Relaxed structures: YSc2N3

Films of YSc2N3 with (10-10) faces were cut to different thicknesses. Each has the bulk's composition, and bare surfaces. Indices refer to the conventional cell of the ordered crystal (P-3m1). On the cubic axes of the simpler crystal in which Sc and Y aren't told apart, (10-10) is of the type {211}. The in-plane lattice was held at the bulk's, and all atoms relaxed.

YSc2N3 (P-3m1), relaxed in LDA (VASP):
{"group": "P-3m1", "cell": {"a": 3.23, "c": 7.914}, "sites": [["N", "1b", 0, 0, 0.5], ["N", "2d", "1/3", "2/3", 0.8193], ["Sc", "2d", "1/3", "2/3", 0.3407], ["Y", "1a", 0, 0, 0]]}

The (10-10) surface of YSc2N3 (P-3m1), 5.6 Å film, relaxed in LDA (VASP):
12
Lattice="3.2305 0 0 0 7.9139 0 0 0 17.6628" pbc="T T F"
Sc 0 2.808 6.832
N 0 6.591 6.768
Y 1.615 7.809 7.34
N 1.615 3.801 7.468
Sc 0 5.304 8.252
N 0 1.473 8.353
N 1.615 6.44 9.309
Sc 1.615 2.61 9.411
N 0 4.113 10.195
Y 0 0.105 10.323
Sc 1.615 5.106 10.831
N 1.615 1.323 10.895

The (10-10) surface of YSc2N3 (P-3m1), 8.4 Å film, relaxed in LDA (VASP):
18
Lattice="3.2305 0 0 0 7.9139 0 0 0 20.4605" pbc="T T F"
Sc 0 2.852 6.836
N 0 6.515 6.776
Y 1.615 7.778 7.278
N 1.615 3.809 7.522
N 0 1.466 8.302
Sc 0 5.305 8.332
N 1.615 6.515 9.295
Sc 1.615 2.682 9.394
Y 0 0 10.23
N 0 3.957 10.23
Sc 1.615 5.232 11.066
N 1.615 1.399 11.166
Sc 0 2.608 12.129
N 0 6.447 12.158
N 1.615 4.105 12.939
Y 1.615 0.136 13.183
Sc 0 5.062 13.625
N 0 1.399 13.685

The (10-10) surface of YSc2N3 (P-3m1), 11.2 Å film, relaxed in LDA (VASP):
24
Lattice="3.2305 0 0 0 7.9139 0 0 0 23.2582" pbc="T T F"
Sc 0 2.87 6.83
N 0 6.494 6.78
Y 1.615 7.763 7.259
N 1.615 3.81 7.536
N 0 1.474 8.282
Sc 0 5.305 8.358
N 1.615 6.492 9.29
Sc 1.615 2.69 9.393
Y 0 0.007 10.188
N 0 3.939 10.282
Sc 1.615 5.227 11.135
N 1.615 1.397 11.161
Sc 0 2.687 12.123
N 0 6.517 12.097
N 1.615 3.975 12.977
Y 1.615 7.907 13.07
Sc 0 5.224 13.865
N 0 1.421 13.968
Sc 1.615 2.609 14.9
N 1.615 6.44 14.976
N 0 4.104 15.722
Y 0 0.151 15.999
Sc 1.615 5.044 16.429
N 1.615 1.42 16.478
